Computed properties of Zr2CoNiSb2 (P-4m2)

This crystal was modelled from ZrNiBi (F-43m) by replacing 50% of the Ni by Co in an ordered pattern, then replacing Bi by Sb.

How was it computed?
r2SCAN: meta-GGA DFT, gave the structure
HSE06: hybrid DFT, relaxed for itself
PBEsol: plane-wave DFT, relaxed for itself
MACE-MPA-0: machine-learned potential, relaxed for itself

Computing times, on virtual CPUs of a shared AMD EPYC server
Method | k-points | One run
r2SCAN | 9×9×6 | 93 s on 1 CPU
PBEsol | 9×9×6 | 60 s on 1 CPU
r2SCAN+rVV10 | 9×9×6 | 52 s on 1 CPU
HSE06 | 7×7×5 | 84 s on 4 CPUs
MACE-MPA-0 | n/a | under 1 s on 1 CPU
PBEsol+DMFT (w2dynamics) | 10×10×8 | not given
One run is the wall time to compute the 6-atom cell from scratch, at fixed geometry with those k-points, plus any analysis of its bands, orbitals and charges, which differs between methods. DMFT's k-points and times are for primitive cells, which can have fewer atoms, and one run covers its bands and all the iterations of its loop.

The properties listed below are for a state with no moment on Co or Ni. HSE06 tends to make a metal's bands too wide and its moments too large, so a GGA is often nearer to measurement. The density of states is a broadened average over interpolated bands, and can be 20% or more from the value at the Fermi level itself.

Where are the atoms?
{"space_group": "P-4m2 (No. 115)", "abc_angstrom": [4.307, 4.307, 6.088], "angles": [90, 90, 90], "sites": [["Ni", "1d", 0, 0, 0.5], ["Co", "1b", 0.5, 0.5, 0], ["Zr", "2g", 0, 0.5, 0.2445], ["Sb", "2g", 0.5, 0, 0.2508]]}

What does the calculation predict?
Property | r2SCAN | HSE06 | PBEsol | MACE-MPA-0
Formation energy (eV/atom) | −0.732 | −0.741 | −0.743 | −0.752
Volume per atom (Å³) | 18.82 | 18.54 | 18.40 | 18.76
Bulk modulus (GPa) | 139 | n/a | 143 | 166
Density of states at E_F (states/eV per atom) | 0.43 | 0.30 | 0.44 | n/a
Shear modulus (GPa) | 76 | n/a | 76 | 89
Debye temperature from elasticity (K) | 384 | n/a | 383 | 416
Highest phonon at Γ (cm⁻¹) | n/a | n/a | 233 | 249

It has no band gap in r2SCAN, and the states at the Fermi level are mainly Zr d and Co d. It has none in HSE06 either. Dynamical mean-field theory (PBEsol+DMFT in w2dynamics; U = 7.3 eV and J = 0.88 eV on Co d; a static U of 2 eV on Sb p) describes the paramagnet at 600 K. Such results depend on U and J, and some true Mott insulators stay metals. The paramagnet is a Fermi liquid. It has a mass enhancement of 1.1 and no large unscreened d moment.

What is known of its stability?
At 0 K, PBEsol finds no imaginary vibration at the zone centre.